Relaxed structures: Ni3TeO6

Biaxial strain was applied to Ni3TeO6 in the (0001) plane. Positive strain is tensile. The atoms and the rest of the lattice relaxed, so that the only stress is the imposed one.

Ni3TeO6 (R3), -2% biaxial strain in the (0001) plane, spin-polarized, relaxed in PBEsol (VASP):
{"group": "R3", "cell": {"a": 4.967, "c": 14.049}, "sites": [["Ni", "3a", 0, 0, 0.0166], ["Ni", "3a", 0, 0, 0.2149], ["Ni", "3a", 0, 0, 0.5141], ["O", "9b", 0.0038, 0.3067, 0.6142], ["O", "9b", 0.0256, 0.6687, 0.778], ["Te", "3a", 0, 0, 0.7096]]}

Ni3TeO6 (R3), -1% biaxial strain in the (0001) plane, spin-polarized, relaxed in PBEsol (VASP):
{"group": "R3", "cell": {"a": 5.017, "c": 13.897}, "sites": [["Ni", "3a", 0, 0, 0.0162], ["Ni", "3a", 0, 0, 0.2156], ["Ni", "3a", 0, 0, 0.5129], ["O", "9b", 0.0038, 0.3054, 0.6142], ["O", "9b", 0.0268, 0.6699, 0.7781], ["Te", "3a", 0, 0, 0.7101]]}

Ni3TeO6 (R3), +1% biaxial strain in the (0001) plane, spin-polarized, relaxed in PBEsol (VASP):
{"group": "R3", "cell": {"a": 5.119, "c": 13.598}, "sites": [["Ni", "3a", 0, 0, 0.0154], ["Ni", "3a", 0, 0, 0.217], ["Ni", "3a", 0, 0, 0.5106], ["O", "9b", 0.0036, 0.303, 0.6142], ["O", "9b", 0.0288, 0.6717, 0.7783], ["Te", "3a", 0, 0, 0.711]]}

Ni3TeO6 (R3), +2% biaxial strain in the (0001) plane, spin-polarized, relaxed in PBEsol (VASP):
{"group": "R3", "cell": {"a": 5.17, "c": 13.455}, "sites": [["Ni", "3a", 0, 0, 0.4904], ["Ni", "3a", 0, 0, 0.7823], ["Ni", "3a", 0, 0, 0.9849], ["O", "9b", 0.0057, 0.6963, 0.8882], ["O", "9b", 0.0349, 0.3648, 0.0525], ["Te", "3a", 0, 0, 0.2885]]}

Ni3TeO6 (R3), +2% biaxial strain in the (0001) plane, other dimensions held, spin-polarized, relaxed in PBEsol (VASP):
{"group": "R3", "cell": {"a": 5.17, "c": 13.746}, "sites": [["Ni", "3a", 0, 0, 0.4893], ["Ni", "3a", 0, 0, 0.7828], ["Ni", "3a", 0, 0, 0.9841], ["O", "9b", 0.0069, 0.6962, 0.8887], ["O", "9b", 0.0353, 0.3654, 0.0522], ["Te", "3a", 0, 0, 0.2894]]}
